Relaxed structures: Cd3ZnS3Se

In Cd3ZnS3Se, every Zn atom was replaced by Mg, Mn or Pb. Each began in the structure of Cd3ZnS3Se, and the atoms and the lattice relaxed within its symmetry.

Cd3ZnS3Se (Amm2), relaxed in PBEsol (VASP):
{"group": "Amm2", "cell": {"a": 4.075, "b": 8.187, "c": 11.587}, "sites": [["Cd", "2a", 0, 0, 0.0091], ["Cd", "4e", 0.5, 0.2401, 0.2469], ["S", "2b", 0.5, 0, 0.3875], ["S", "4d", 0, 0.2352, 0.6183], ["Se", "2b", 0.5, 0, 0.8736], ["Zn", "2a", 0, 0, 0.4993]]}

Cd3MgS3Se (Amm2), relaxed in PBEsol (VASP):
{"group": "Amm2", "cell": {"a": 4.145, "b": 8.285, "c": 11.69}, "sites": [["Cd", "2a", 0, 0, 0.008], ["Cd", "4e", 0.5, 0.2412, 0.2468], ["Mg", "2a", 0, 0, 0.4983], ["S", "2b", 0.5, 0, 0.3808], ["S", "4d", 0, 0.2428, 0.6225], ["Se", "2b", 0.5, 0, 0.8742]]}

Cd3MgS3Se (Amm2), relaxed in r2SCAN (VASP):
{"group": "Amm2", "cell": {"a": 4.168, "b": 8.341, "c": 11.774}, "sites": [["Cd", "2a", 0, 0, 0.0082], ["Cd", "4e", 0.5, 0.2414, 0.2469], ["Mg", "2a", 0, 0, 0.4983], ["S", "2b", 0.5, 0, 0.3818], ["S", "4d", 0, 0.2414, 0.6217], ["Se", "2b", 0.5, 0, 0.8743]]}

Cd3MnS3Se (Amm2), spin-polarized, relaxed in r2SCAN (VASP):
{"group": "Amm2", "cell": {"a": 4.163, "b": 8.318, "c": 11.739}, "sites": [["Cd", "2a", 0, 0, 0.0084], ["Cd", "4e", 0.5, 0.2415, 0.2469], ["Mn", "2a", 0, 0, 0.4984], ["S", "2b", 0.5, 0, 0.3831], ["S", "4d", 0, 0.2393, 0.6209], ["Se", "2b", 0.5, 0, 0.8746]]}
